Relaxed structures: Sn2SSe

Superlattices of Sn2SSe and Pb2SSe were built with (010) interfaces. Each has n planes of Sn and then n of Pb, and n was varied. Indices refer to the conventional cell of the ordered crystal (Pmn21). Each stands free: its atoms and lattice relaxed, so the two kinds of layer share one in-plane lattice. The two pure crystals are given unstrained, in the same structure.

SnPbSSe (Pm), 2 + 2 superlattice, relaxed in rVV10 (our DFT code):
{"group": "Pm", "cell": {"a": 4.331, "b": 4.284, "c": 12.207, "beta": 91.13}, "sites": [["Pb", "1a", 0.7257, 0, 0.6235], ["Pb", "1b", 0.245, 0.5, 0.8765], ["S", "1a", 0.7929, 0, 0.3686], ["S", "1b", 0.2428, 0.5, 0.6144], ["Se", "1a", 0.7541, 0, 0.8699], ["Se", "1b", 0.2765, 0.5, 0.1258], ["Sn", "1a", 0.7457, 0, 0.1379], ["Sn", "1b", 0.2174, 0.5, 0.3834]]}

SnPbSSe (Pm), 2 + 2 superlattice, relaxed in LDA (CP2K):
{"group": "Pm", "cell": {"a": 4.148, "b": 4.13, "c": 11.732, "beta": 90.41}, "sites": [["Pb", "1a", 0.7377, 0, 0.6222], ["Pb", "1b", 0.2444, 0.5, 0.8716], ["S", "1a", 0.7771, 0, 0.3713], ["S", "1b", 0.249, 0.5, 0.6184], ["Se", "1a", 0.7517, 0, 0.8748], ["Se", "1b", 0.2606, 0.5, 0.1275], ["Sn", "1a", 0.749, 0, 0.1336], ["Sn", "1b", 0.2305, 0.5, 0.3805]]}

SnPbSSe (Pmn21), 4 + 4 superlattice, relaxed in rVV10 (our DFT code):
{"group": "Pmn2_1", "cell": {"a": 4.265, "b": 24.134, "c": 4.401}, "sites": [["Pb", "2a", 0, 0.3056, 0.7961], ["Pb", "2a", 0, 0.5658, 0.8134], ["S", "2a", 0, 0.1893, 0.8786], ["S", "2a", 0, 0.6982, 0.8313], ["Se", "2a", 0, 0.4388, 0.8259], ["Se", "2a", 0, 0.9464, 0.5068], ["Sn", "2a", 0, 0.064, 0.5792], ["Sn", "2a", 0, 0.8139, 0.7688]]}

SnPbSSe (Pmn21), 4 + 4 superlattice, relaxed in LDA (CP2K):
{"group": "Pmn2_1", "cell": {"a": 4.106, "b": 23.147, "c": 4.246}, "sites": [["Pb", "2a", 0, 0.3042, 0.8112], ["Pb", "2a", 0, 0.5653, 0.8248], ["S", "2a", 0, 0.1876, 0.8841], ["S", "2a", 0, 0.7005, 0.8525], ["Se", "2a", 0, 0.4391, 0.8398], ["Se", "2a", 0, 0.9472, 0.4666], ["Sn", "2a", 0, 0.066, 0.5375], ["Sn", "2a", 0, 0.817, 0.7834]]}

Pb2SSe (Pmn21), relaxed in rVV10 (our DFT code):
{"group": "Pmn2_1", "cell": {"a": 4.34, "b": 12.296, "c": 4.338}, "sites": [["Pb", "2a", 0, 0.1305, 0.2498], ["Pb", "2a", 0, 0.6204, 0.2485], ["S", "2a", 0, 0.3771, 0.2512], ["Se", "2a", 0, 0.874, 0.2505]]}
